Crystal record: ZrNb2WS8 (P3m1)

ZrNb2WS8 was modelled from ZrNb2MoS8 (P3m1; itself made from MoS2 by substitution) by replacing Mo by W.

How was it computed?
The geometry is from r2SCAN+D3(BJ) (VASP, 450 eV cutoff) under symmetry constraints. Values from rev-vdW-DF2 (VASP) and vdW-DF3-opt2 (Quantum ESPRESSO) follow a separate relaxation.

Computing times, on virtual CPUs of a shared Intel Xeon server
Method | k-points | One run
r2SCAN+D3(BJ) (VASP) | 11×11×1 | not given
r2SCAN+D3(BJ) (GPAW) | 11×11×1 | 2.9 min on 8 CPUs
rev-vdW-DF2 (VASP) | 11×11×1 | not given
vdW-DF3-opt2 (Quantum ESPRESSO) | 11×11×1 | not given
One run is the wall time to compute the 12-atom cell from scratch, at fixed geometry with those k-points, plus any analysis of its bands, orbitals and charges, which differs between methods.

The formation energy's elemental references include the S8 molecule. vdW-DF3-opt2 is a nonlocal van der Waals functional of the third generation, whose exchange and kernel were fitted together to molecular dimers. The density of states is a broadened average over interpolated bands, and can be 20% or more from the value at the Fermi level itself.

Where are the atoms?
The crystal is trigonal (P3m1). Its primitive cell in POSCAR format:
ZrNb2WS8
1.0
3.343 0 0
-1.6715 2.8952 0
0 0 24.5099
S Zr Nb W
8 1 2 1
Direct
0.6667 0.3333 0.3091
0.3333 0.6667 0.1864
0.6667 0.3333 0.4414
0.3333 0.6667 0.0603
0.6667 0.3333 0.8116
0.3333 0.6667 0.6881
0.6667 0.3333 0.9378
0.3333 0.6667 0.5654
0.3333 0.6667 0.375
0.6667 0.3333 0.1234
0.3333 0.6667 0.8749
0.6667 0.3333 0.6267

What does the calculation predict?
Property | r2SCAN+D3(BJ) | rev-vdW-DF2 | vdW-DF3-opt2
Formation energy (eV/atom) | −1.241 | −1.182 | −1.200
Volume per atom (Å³) | 19.77 | 19.67 | 19.63
Density of states within 0.4 eV of E_F (states/eV per atom) | 0.42 | 0.46 | 0.46

It has no band gap in r2SCAN+D3(BJ), and the states at the Fermi level are mainly Nb d. The tight-binding model GFN1-xTB disagrees on the density of states within 0.4 eV of E_F, giving 0.67 states/eV per atom. The hybrid HSE06+D3(BJ) in the program VASP has no result, as it failed a test of convergence.